Relaxed structures: ZrO2

In ZrO2, one O atom in 20 was replaced by N, P or Cl. All runs used one cell of 30 atoms, in which the atoms and the lattice relaxed.

N substituting for O in ZrO2 (I41/amd), 1 in 20, spin-polarized, relaxed in PBEsol (VASP):
30
Lattice="-2.0147 5.9981 -5.3282 6.0414 1.9985 5.3282 6.0414 1.9985 -5.3282" pbc="T T T"
Zr 4.014 5.998 -7.994
O 6.023 6.022 -7.477
O -0.01 5.986 -5.852
O 3.978 6.018 -5.865
Zr 1.99 5.984 -5.336
Zr 5.98 6.003 -5.313
O 2.013 3.998 -4.818
O 6.072 4.001 -4.827
O 6.082 8.001 -4.815
O 1.999 2.007 -3.178
O 6.041 1.998 -3.198
O 2.028 5.99 -3.178
O 5.955 5.995 -3.169
Zr 6.054 3.997 -2.666
Zr 6.036 7.995 -2.666
Zr 2.013 3.998 -2.634
O 8.072 4.023 -2.161
O 8.038 7.971 -2.161
O 4.045 3.973 -2.148
O 6.09 3.977 -0.537
O 10.078 4.009 -0.524
N 2.013 3.998 -0.413
Zr 4.088 3.992 0.015
Zr 8.078 4.011 -0.008
O 3.986 1.994 0.513
O 3.997 5.994 0.501
O 4.113 4 2.159
Zr 4.032 2 2.662
O 6.041 1.998 3.175
Zr 6.041 1.998 5.311

P substituting for O in ZrO2 (I41/amd), 1 in 20, spin-polarized, relaxed in PBEsol (VASP):
30
Lattice="-2.079 5.97 -5.3086 6.2161 1.9831 5.3086 6.2161 1.9831 -5.3086" pbc="T T T"
Zr 4.094 5.943 -8.015
O 6.142 6.02 -7.414
O 3.927 5.913 -5.925
O -0.04 6.063 -5.835
Zr 1.955 5.934 -5.357
Zr 5.829 5.995 -5.288
P 8.285 5.96 -5.237
O 2.069 3.977 -4.805
O 6.069 3.976 -4.837
O 6.043 7.991 -4.807
O 2.085 2.022 -3.174
O 6.216 1.983 -3.195
O 2.052 5.931 -3.174
O 5.931 5.974 -3.145
Zr 6.259 3.993 -2.707
Zr 6.174 7.969 -2.667
Zr 2.069 3.977 -2.554
O 8.365 4.042 -2.226
O 8.204 7.877 -2.226
O 4.211 3.916 -2.105
O 6.426 4.023 -0.616
O 10.393 3.874 -0.527
Zr 4.524 3.941 0.02
Zr 8.398 4.002 -0.049
O 4.31 1.945 0.502
O 4.284 5.961 0.472
O 4.422 3.962 2.164
Zr 4.179 1.967 2.641
O 6.216 1.983 3.164
Zr 6.216 1.983 5.257

Cl substituting for O in ZrO2 (I41/amd), 1 in 20, relaxed in PBEsol (VASP):
30
Lattice="-2.0748 6.0295 -5.2554 6.211 2.0056 5.2554 6.211 2.0056 -5.2554" pbc="T T T"
Zr 4.095 6.026 -7.925
O 6.219 6.035 -7.292
O 3.959 5.993 -5.811
O -0.035 6.125 -5.773
Zr 1.958 6.038 -5.301
Zr 5.827 6.03 -5.219
O 2.068 4.018 -4.75
O 6.038 4.008 -4.777
O 6.053 8.049 -4.783
O 2.102 2.024 -3.147
O 6.211 2.006 -3.132
O 2.034 6.011 -3.147
O 6.07 6.026 -3.114
Zr 2.068 4.018 -2.67
Zr 6.252 4.015 -2.669
Zr 6.179 8.047 -2.648
O 8.324 4.059 -2.209
O 8.234 7.987 -2.209
O 4.129 4.005 -2.037
O 6.388 4.048 -0.556
O 10.382 3.916 -0.518
Cl 2.068 4.018 -0.009
Zr 4.52 4.011 0.036
Zr 8.39 4.002 -0.045
O 4.294 1.992 0.473
O 4.309 6.033 0.479
O 4.277 4.014 2.141
Zr 4.169 1.994 2.607
O 6.211 2.006 3.102
Zr 6.211 2.006 5.21
